Relaxed structures: WP

A uniaxial stress strained WP along [100]. Positive strain is tensile. The atoms and the rest of the lattice relaxed, so that the only stress is the imposed one.

WP (Pnma), -1% uniaxial strain along [100], relaxed in PBE:
{"group": "Pnma", "cell": {"a": 5.697, "b": 3.275, "c": 6.276}, "sites": [["P", "4c", 0.1828, 0.25, 0.066], ["W", "4c", 0.0132, 0.25, 0.6882]]}

WP (Pnma), -0.5% uniaxial strain along [100], relaxed in PBE:
{"group": "Pnma", "cell": {"a": 5.725, "b": 3.272, "c": 6.264}, "sites": [["P", "4c", 0.1836, 0.25, 0.066], ["W", "4c", 0.0135, 0.25, 0.6882]]}

WP (Pnma), +0.5% uniaxial strain along [100], relaxed in PBE:
{"group": "Pnma", "cell": {"a": 5.783, "b": 3.266, "c": 6.239}, "sites": [["P", "4c", 0.1851, 0.25, 0.0662], ["W", "4c", 0.0139, 0.25, 0.6881]]}

WP (Pnma), +1% uniaxial strain along [100], relaxed in PBE:
{"group": "Pnma", "cell": {"a": 5.812, "b": 3.263, "c": 6.228}, "sites": [["P", "4c", 0.186, 0.25, 0.0663], ["W", "4c", 0.0141, 0.25, 0.6882]]}

WP (Pnma), +1% uniaxial strain along [100], other dimensions held, relaxed in PBE:
{"group": "Pnma", "cell": {"a": 5.812, "b": 3.269, "c": 6.252}, "sites": [["P", "4c", 0.1862, 0.25, 0.0664], ["W", "4c", 0.0139, 0.25, 0.6882]]}
